Tetragonal EuReNO2 from first principles

The starting structure is that of SrTaNO2 (I4/mcm), with Sr replaced by Eu, and Ta replaced by Re.

Method
VASP relaxed the atoms and the lattice in PBE+U, with PBE PAW potentials (N, O, Eu, Re), a 520 eV cutoff, Gaussian smearing of 0.05 eV, U = 6 eV on Eu f and 6×6×6 k-points along the computed cell's own vectors. The spins are collinear and spin–orbit coupling is left out, so no moment has an orbital part. An atom's moment is the part within a sphere round it, so the atoms' moments needn't add up to the cell's. In a test, a search of spin orders like the one below ended with antiparallel spins for three in four known antiferromagnets, and with parallel ones for seven in eight ferromagnets.

Computing times, on virtual CPUs of a shared Intel Xeon server
Method | k-points | Work | Runs | Total CPU time
PBE+U (VASP) | 6×6×6 | 1 cell of 10 atoms, relaxed | 10 | 6.8 h
A total includes any relaxation, mostly from another method's geometry, and further runs for band edges, spin states, other properties or references, whose cells and meshes can differ.

The PBE+U formation energy is against the pure elements, each relaxed by the same method. It includes the fitted corrections of Wang et al. (2021) that the Materials Project uses: −0.361 eV for each N and −0.687 eV for each O. In a test on known compounds, such values lay typically 0.05 eV per atom from measured enthalpies, and over 0.18 in one case of ten. It doesn't show whether the crystal is stable against other compounds.

Results
Property | Method and value
Net spin moment of the 10-atom cell | PBE+U gives 13.81 μB
Formation energy | PBE+U gives −1.867 eV/atom
Volume | PBE+U gives 12.55 Å³ per atom

In PBE+U the state given has parallel spins, and no gap or one of under 0.1 eV. Its spins started with sizes of 7 μB on Eu and 1 μB on Re. The crystal was first relaxed from a start with parallel spins, and two other patterns of signs were then tried at that geometry. The first state is the one given. The nearest other had antiparallel spins that cancel, and lay within 1 meV per atom of Eu of it, above or below. So small a difference leaves the true order open. The relaxation kept the symmetry of the atoms and their starting spins. Any distortions of under 0.02 Å were then averaged out.

Structure
The crystal is tetragonal, I4/mcm (No. 140), with a = 5.659 Å, c = 7.839 Å. These and the sites are of the conventional cell, and the computed one has 10 atoms.

Element | Site | Position | Spin moment in PBE+U (μB)
N | 4a | 0, 0, 1/4 | −0.01
O | 8h | 0.2205, 0.2795, 0 | −0.02
Eu | 4b | 0, 1/2, 1/4 | 6.70
Re | 4c | 0, 0, 0 | −0.04